Relaxed structures: Ti6CuGa2

Films of Ti6CuGa2 with (10-10) faces were cut to different thicknesses. Each has the bulk's composition, and bare surfaces. Indices refer to the conventional cell of the ordered crystal (P-62m). The in-plane lattice was held at the bulk's, and all atoms relaxed.

The (10-10) surface of Ti6CuGa2 (P-62m), 6.3 Å film, relaxed in r2SCAN:
9
Lattice="3.1404 0 0 0 7.2921 0 0 0 17.9636" pbc="T T F"
Ti 0 2.214 6.578
Ga 1.57 7.291 6.911
Ti 1.57 4.503 7.139
Ti 1.57 1.818 8.982
Cu 0 3.793 8.982
Ti 0 6.481 8.982
Ti 1.57 4.503 10.824
Ga 1.57 7.291 11.052
Ti 0 2.214 11.385

The (10-10) surface of Ti6CuGa2 (P-62m), 6.3 Å film, relaxed in PBEsol:
9
Lattice="3.1043 0 0 0 7.2497 0 0 0 17.9636" pbc="T T F"
Ti 0 2.222 6.621
Ga 1.552 0.002 6.919
Ti 1.552 4.503 7.164
Ti 1.552 1.789 8.982
Cu 0 3.746 8.982
Ti 0 6.384 8.982
Ti 1.552 4.503 10.799
Ga 1.552 0.002 11.044
Ti 0 2.222 11.343

The (10-10) surface of Ti6CuGa2 (P-62m), 12.6 Å film, relaxed in r2SCAN:
18
Lattice="3.1404 0 0 0 7.2921 0 0 0 24.2417" pbc="T T F"
Ti 0 2.21 6.557
Ga 1.57 7.291 6.851
Ti 1.57 4.516 7.171
Cu 0 3.71 8.948
Ti 0 6.498 8.94
Ti 1.57 1.765 8.956
Ti 1.57 4.598 10.669
Ga 1.57 0.008 11.028
Ti 0 2.219 11.478
Ti 0 5.865 12.764
Ga 1.57 3.654 13.214
Ti 1.57 0.952 13.573
Cu 0 0.064 15.293
Ti 0 2.852 15.302
Ti 1.57 5.411 15.285
Ti 1.57 0.87 17.07
Ga 1.57 3.645 17.391
Ti 0 5.856 17.685

The (10-10) surface of Ti6CuGa2 (P-62m), 12.6 Å film, relaxed in PBEsol:
18
Lattice="3.1043 0 0 0 7.2497 0 0 0 24.2417" pbc="T T F"
Ti 0 2.218 6.617
Ga 1.552 7.247 6.861
Ti 1.552 4.509 7.224
Ti 1.552 1.735 8.957
Cu 0 3.677 8.987
Ti 0 6.433 8.95
Ti 1.552 4.58 10.699
Ga 1.552 0.012 11.024
Ti 0 2.214 11.481
Ti 0 5.838 12.761
Ga 1.552 3.637 13.218
Ti 1.552 0.955 13.543
Cu 0 0.052 15.255
Ti 0 2.808 15.292
Ti 1.552 5.359 15.285
Ti 1.552 0.884 17.017
Ga 1.552 3.622 17.38
Ti 0 5.843 17.625

The (10-10) surface of Ti6CuGa2 (P-62m), 18.8 Å film, relaxed in r2SCAN:
27
Lattice="3.1404 0 0 0 7.2921 0 0 0 30.5198" pbc="T T F"
Ti 0 2.211 6.537
Ga 1.57 0.001 6.834
Ti 1.57 4.518 7.149
Ti 1.57 1.761 8.943
Cu 0 3.708 8.923
Ti 0 6.503 8.925
Ti 1.57 4.601 10.64
Ga 1.57 0.005 11.024
Ti 0 2.215 11.452
Ti 0 5.849 12.753
Ga 1.57 3.646 13.167
Ti 1.57 0.963 13.576
Cu 0 0.005 15.26
Ti 0 2.882 15.26
Ti 1.57 5.364 15.26
Ti 1.57 0.963 16.943
Ga 1.57 3.646 17.353
Ti 0 5.849 17.767
Ti 0 2.215 19.068
Ga 1.57 0.005 19.496
Ti 1.57 4.601 19.88
Ti 1.57 1.761 21.577
Cu 0 3.708 21.596
Ti 0 6.503 21.595
Ti 1.57 4.518 23.371
Ga 1.57 0.001 23.686
Ti 0 2.211 23.983

The (10-10) surface of Ti6CuGa2 (P-62m), 18.8 Å film, relaxed in PBEsol:
27
Lattice="3.1043 0 0 0 7.2497 0 0 0 30.5198" pbc="T T F"
Ti 0 2.22 6.619
Ga 1.552 0 6.863
Ti 1.552 4.513 7.22
Ti 1.552 1.727 8.965
Cu 0 3.672 8.98
Ti 0 6.438 8.954
Ti 1.552 4.582 10.684
Ga 1.552 0.005 11.041
Ti 0 2.203 11.472
Ti 0 5.823 12.772
Ga 1.552 3.628 13.181
Ti 1.552 0.966 13.569
Cu 0 0.009 15.26
Ti 0 2.86 15.26
Ti 1.552 5.322 15.26
Ti 1.552 0.966 16.951
Ga 1.552 3.628 17.339
Ti 0 5.823 17.748
Ti 0 2.203 19.047
Ga 1.552 0.005 19.479
Ti 1.552 4.582 19.836
Cu 0 3.672 21.539
Ti 1.552 1.727 21.554
Ti 0 6.438 21.565
Ti 1.552 4.513 23.299
Ga 1.552 0 23.657
Ti 0 2.22 23.901
